Monoclinic Sc4FeBi from first principles

The starting structure is a calculated one from the Alexandria database (agm005809234).

How was it computed?
We optimised the atoms and lattice with plane-wave r2SCAN in our DFT code, keeping the symmetry. We then ran the hybrid HSE06 (our DFT code) on the result. For comparison we relaxed it with PBEsol (our DFT code) and the machine-learned potential SevenNet-l3i5.

Computing times, on virtual CPUs of a shared AMD EPYC server
Method | k-points | One run
r2SCAN (our DFT code) | 5×5×7 | 96 s on 2 CPUs
r2SCAN (VASP) | 5×5×7 | not given
PBEsol (our DFT code) | 5×5×7 | 95 s on 1 CPU
r2SCAN (our DFT code, second run) | 5×5×7 | 64 s on 2 CPUs
TASK (VASP) | 5×5×7 | not given
HSE06 (our DFT code) | 5×5×7 | 3 min on 8 CPUs
SevenNet-l3i5 | n/a | under 1 s on 1 CPU
One run is the wall time to compute the 12-atom cell from scratch, at fixed geometry with those k-points, plus any analysis of its bands, orbitals and charges, which differs between methods.

The properties listed below are for a state with no moment on Fe. HSE06 tends to make a metal's bands too wide and its moments too large, so a GGA is often nearer to measurement. The density of states is a broadened average over interpolated bands, and can be 20% or more from the value at the Fermi level itself.

Where are the atoms?
The crystal is monoclinic, C2/c (No. 15), with a = 8.404 Å, b = 12.498 Å, c = 5.651 Å, β = 112.3°. Its sites are Sc 8f (0.105, 0.1579, 0.560), 8f (0.269, 0.0696, 0.142); Fe 4e (0, 0.0000, 1/4); Bi 4e (0, 0.3688, 1/4).

What does the calculation predict?
Property | r2SCAN | HSE06 | PBEsol | SevenNet-l3i5
Formation energy (eV/atom) | −0.314 | n/a | −0.392 | −0.408
Volume per atom (Å³) | 22.88 | n/a | 21.98 | 22.23
Bulk modulus (GPa) | n/a | n/a | n/a | 50
Density of states within 0.4 eV of E_F (states/eV per atom) | 0.81 | 0.60 | 0.92 | n/a
Highest phonon at Γ (cm⁻¹) | n/a | n/a | 277 | 256

It has no band gap in r2SCAN, and the states at the Fermi level are mainly Sc d. It has none in HSE06 either.

What is known of its stability?
At 0 K, PBEsol finds almost no stiffness against one strain.